Relaxed structures: GeSi3

In GeSi3, every Ge atom was replaced by C or Sn. Each began in the structure of GeSi3, and the atoms and the lattice relaxed within its symmetry.

GeSi3 (P-6m2), relaxed in LDA (Quantum ESPRESSO):
{"group": "P-6m2", "cell": {"a": 3.835, "c": 12.676}, "sites": [["Ge", "2g", 0, 0, 0.3426], ["Si", "2g", 0, 0, 0.1539], ["Si", "2h", "1/3", "2/3", 0.0929], ["Si", "2h", "1/3", "2/3", 0.4076]]}

GeSi3 (P-6m2), relaxed in r2SCAN+rVV10 (VASP):
{"group": "P-6m2", "cell": {"a": 3.858, "c": 12.764}, "sites": [["Ge", "2g", 0, 0, 0.3427], ["Si", "2g", 0, 0, 0.154], ["Si", "2h", "1/3", "2/3", 0.0929], ["Si", "2h", "1/3", "2/3", 0.4077]]}

CSi3 (P-6m2), relaxed in PBEsol (VASP):
{"group": "P-6m2", "cell": {"a": 3.37, "c": 11.808}, "sites": [["C", "2g", 0, 0, 0.3526], ["Si", "2g", 0, 0, 0.1914], ["Si", "2h", "1/3", "2/3", 0.0974], ["Si", "2h", "1/3", "2/3", 0.3999]]}

CSi3 (P-6m2), relaxed in LDA (Quantum ESPRESSO):
{"group": "P-6m2", "cell": {"a": 3.349, "c": 11.723}, "sites": [["C", "2g", 0, 0, 0.3524], ["Si", "2g", 0, 0, 0.1911], ["Si", "2h", "1/3", "2/3", 0.0974], ["Si", "2h", "1/3", "2/3", 0.3998]]}

CSi3 (P-6m2), relaxed in r2SCAN+rVV10 (VASP):
{"group": "P-6m2", "cell": {"a": 3.414, "c": 11.678}, "sites": [["C", "2g", 0, 0, 0.351], ["Si", "2g", 0, 0, 0.1871], ["Si", "2h", "1/3", "2/3", 0.0987], ["Si", "2h", "1/3", "2/3", 0.3989]]}

SnSi3 (P-6m2), relaxed in LDA (Quantum ESPRESSO):
{"group": "P-6m2", "cell": {"a": 3.983, "c": 13.232}, "sites": [["Si", "2g", 0, 0, 0.1419], ["Si", "2h", "1/3", "2/3", 0.0892], ["Si", "2h", "1/3", "2/3", 0.4124], ["Sn", "2g", 0, 0, 0.3366]]}

SnSi3 (P-6m2), relaxed in r2SCAN+rVV10 (VASP):
{"group": "P-6m2", "cell": {"a": 4.012, "c": 13.347}, "sites": [["Si", "2g", 0, 0, 0.1429], ["Si", "2h", "1/3", "2/3", 0.0891], ["Si", "2h", "1/3", "2/3", 0.4126], ["Sn", "2g", 0, 0, 0.3375]]}

SnSi3 (P-6m2), held on the lattice of GeSi3, relaxed in LDA (Quantum ESPRESSO):
{"group": "P-6m2", "cell": {"a": 3.835, "c": 12.67}, "sites": [["Si", "2g", 0, 0, 0.139], ["Si", "2h", "1/3", "2/3", 0.0898], ["Si", "2h", "1/3", "2/3", 0.4122], ["Sn", "2g", 0, 0, 0.3335]]}

SnSi3 (P-6m2), held on the lattice of GeSi3, relaxed in r2SCAN+rVV10 (VASP):
{"group": "P-6m2", "cell": {"a": 3.858, "c": 12.76}, "sites": [["Si", "2g", 0, 0, 0.1401], ["Si", "2h", "1/3", "2/3", 0.0897], ["Si", "2h", "1/3", "2/3", 0.4125], ["Sn", "2g", 0, 0, 0.3345]]}
